Mo5Se6Te4 (P3m1)

This crystal was built from Hf5Se6Te4 (P3m1; itself made from HfSe2 by substitution) by replacing Hf by Mo.

The geometry is from rev-vdW-DF2 (VASP, 450 eV cutoff) under symmetry constraints.

Computing times, on virtual CPUs of a shared server
Method | k-points | One run
rev-vdW-DF2 (VASP) | 9×9×1 | 3.9 min on 6 CPUs
r2SCAN (VASP) | 9×9×1 | 17 min on 4 CPUs
HSE06 (VASP) | 5×5×1 | 17 min on 8 CPUs
One run is the wall time to compute the 15-atom cell from scratch, at fixed geometry with those k-points, plus any analysis of its bands, orbitals and charges, which differs between methods.

A machine-learned potential finds that this structure, once disturbed, distorts and gains at least 133 meV per atom.

The crystal is trigonal (P3m1). Its primitive cell in POSCAR format:
Mo5Se6Te4
1.0
3.3771 0 0
-1.6885 2.9246 0
0 0 33.9023
Se Te Mo
6 4 5
Direct
0 0 0.1512
0.6667 0.3333 0.064
0.6667 0.3333 0.2498
0 0 0.5415
0.6667 0.3333 0.4541
0.6667 0.3333 0.6401
0 0 0.3482
0 0 0.737
0 0 0.958
0.6667 0.3333 0.8499
0.3333 0.6667 0.0157
0.3333 0.6667 0.2005
0.3333 0.6667 0.4059
0.3333 0.6667 0.5908
0.3333 0.6667 0.7934

Property | rev-vdW-DF2
Formation energy (eV/atom) | −0.295
Volume per atom (Å³) | 22.32

It has no band gap in rev-vdW-DF2.